Relaxed structures: ZrHf2S6

In a sheet of ZrHf2S6, a fraction x of the Zr atoms was replaced by Ti. Every composition used one cell of 18 atoms with 2 of these sites, and the atoms and the in-plane lattice relaxed.

A sheet of ZrHf2S6, relaxed in optB88-vdW (CP2K):
18
Lattice="1.8279 9.4801 0 -7.3076 -0.0007 0 0 0 15.9887" pbc="T T F"
S -3.653 2.13 6.543
S 0 2.131 6.543
S -3.653 8.4 6.539
S 0.001 8.4 6.539
S -5.48 5.271 6.555
S -1.826 5.271 6.555
Zr -3.654 0 7.994
Zr 0 0 7.994
Hf -5.48 3.166 7.989
Hf -1.826 3.166 7.989
Hf -3.653 6.313 7.999
Hf 0 6.313 7.999
S -5.481 1.079 9.449
S -1.827 1.08 9.449
S -3.653 4.208 9.433
S 0 4.209 9.433
S -5.48 7.349 9.446
S -1.826 7.349 9.446

A sheet of ZrTiHf4S12, relaxed in PBEsol (VASP):
18
Lattice="1.7865 9.2463 0 -7.141 -0.0009 0 0 0 15.8807" pbc="T T F"
S 0 1.98 6.522
S -3.569 2.074 6.48
S -5.357 5.129 6.486
S -1.782 5.146 6.488
S -3.642 8.248 6.516
S 0.075 8.254 6.515
Zr -3.57 0 7.94
Ti 0 0 7.94
Hf -5.366 3.064 7.947
Hf -1.774 3.069 7.942
Hf -3.581 6.176 7.939
Hf 0.012 6.181 7.934
S -5.43 0.991 9.366
S -1.712 0.997 9.365
S -3.572 4.099 9.393
S 0.003 4.116 9.394
S -1.786 7.171 9.4
S -5.355 7.265 9.359

A sheet of ZrTiHf4S12, relaxed in optB88-vdW (CP2K):
18
Lattice="1.8086 9.3695 0 -7.2307 -0.0007 0 0 0 15.8807" pbc="T T F"
S 0.001 2.013 6.52
S -3.615 2.105 6.48
S -5.424 5.196 6.488
S -1.805 5.215 6.487
S -3.686 8.351 6.51
S 0.073 8.359 6.507
Zr -3.615 0 7.94
Ti 0 0 7.94
Hf -1.796 3.111 7.941
Hf -3.626 6.258 7.94
Hf 0.012 6.264 7.929
Hf -5.435 3.105 7.952
S -5.495 1.01 9.374
S -1.736 1.018 9.371
S -3.617 4.154 9.393
S 0.002 4.173 9.393
S -1.807 7.263 9.401
S -5.423 7.356 9.361

A sheet of TiHf2S6, relaxed in PBEsol (VASP):
18
Lattice="1.7661 9.1313 0 -7.0576 -0.0013 0 0 0 15.8588" pbc="T T F"
S -3.528 1.954 6.506
S 0.001 1.954 6.506
S -5.292 5.061 6.459
S -1.763 5.062 6.459
S -3.527 8.205 6.523
S 0.002 8.205 6.523
Ti -3.529 -0.001 7.929
Ti 0 0 7.929
Hf -3.528 6.125 7.906
Hf 0.001 6.125 7.906
Hf -5.292 3.005 7.953
Hf -1.764 3.006 7.953
S -5.294 0.925 9.336
S -1.765 0.925 9.336
S -3.528 4.068 9.399
S 0 4.069 9.399
S -5.292 7.176 9.353
S -1.763 7.176 9.353

A sheet of TiHf2S6, relaxed in optB88-vdW (CP2K):
18
Lattice="1.7886 9.256 0 -7.1505 -0.0008 0 0 0 15.8588" pbc="T T F"
S -3.578 1.988 6.507
S -0.002 1.988 6.507
S -5.36 5.13 6.46
S -1.785 5.13 6.46
S -3.573 8.31 6.515
S 0.002 8.311 6.515
Ti -3.575 0 7.929
Ti 0 0 7.929
Hf -3.567 6.208 7.901
Hf 0.009 6.209 7.901
Hf -5.37 3.046 7.958
Hf -1.795 3.047 7.958
S -5.364 0.945 9.344
S -1.789 0.945 9.344
S -3.577 4.125 9.399
S -0.002 4.125 9.399
S -5.359 7.267 9.352
S -1.784 7.268 9.352
